Crystal record: Cd2SnZnO4 (Amm2)

The starting structure is that of SnO (P4/nmm), with 1/2 of the Sn replaced by Cd and 1/4 of the Sn replaced by Zn in one ordered arrangement.

Method
The geometry is from PBE+D3(BJ) (VASP, 520 eV cutoff) under symmetry constraints. Single-point runs followed with the hybrid HSE06@PBE (GPAW) and r2SCAN+D3(BJ) (GPAW).

Computing times, on virtual CPUs of a shared server
Method | k-points | One run
PBE+D3(BJ) (VASP) | 6×5×5 | not given
r2SCAN+D3(BJ) (GPAW) | 6×5×5 | 4.3 min on 6 CPUs
HSE06@PBE (GPAW) | 4×3×3 | 3.8 min on 2 CPUs
One run is the wall time to compute the 8-atom cell from scratch, at fixed geometry with those k-points, plus any analysis of its bands, orbitals and charges, which differs between methods.

A machine-learned potential finds that this structure, once disturbed, distorts and gains at least 72 meV per atom. Relaxed with PBE+D3(BJ) (GPAW) in place of PBE+D3(BJ) (VASP), this cell has proportions that differ by 4%, so its geometry is uncertain.

Properties
Property | Method and value
Band gap (eV) | PBE+D3(BJ) gives 0.28, HSE06@PBE gives 1.02, r2SCAN+D3(BJ) gives 0.55
Formation energy (eV/atom) | PBE+D3(BJ) gives −1.070
Volume per atom (Å³) | PBE+D3(BJ) gives 13.87
Mean static permittivity | PBE+D3(BJ) gives 31.6
Bulk modulus (GPa) | PBE+D3(BJ) gives 90
Long-wavelength refractive index | PBE+D3(BJ) gives 2.83

In GPAW, PBE+D3(BJ) gives a band gap of 0.60 eV. Local-orbital LDA in the program CP2K has no result, as it relaxes the crystal to another structure. The machine-learned potential MACE-MPA-0+D3(BJ) has no result, as it relaxes the crystal to another structure.

Stability
At 0 K, PBE+D3(BJ) finds no imaginary vibration at the zone centre.

Structure
The crystal is orthorhombic (Amm2). Its primitive cell in POSCAR format:
Cd2SnZnO4
1.0
4.318 0 0
0 3.5311 3.6384
0 -3.5311 3.6384
O Zn Cd Sn
4 1 2 1
Direct
0.5 0.1283 0.1283
0 0.566 0.0233
0.5 0.6572 0.6572
0 0.0233 0.566
0 0.2045 0.2045
0.5 0.1393 0.672
0.5 0.672 0.1393
0 0.6094 0.6094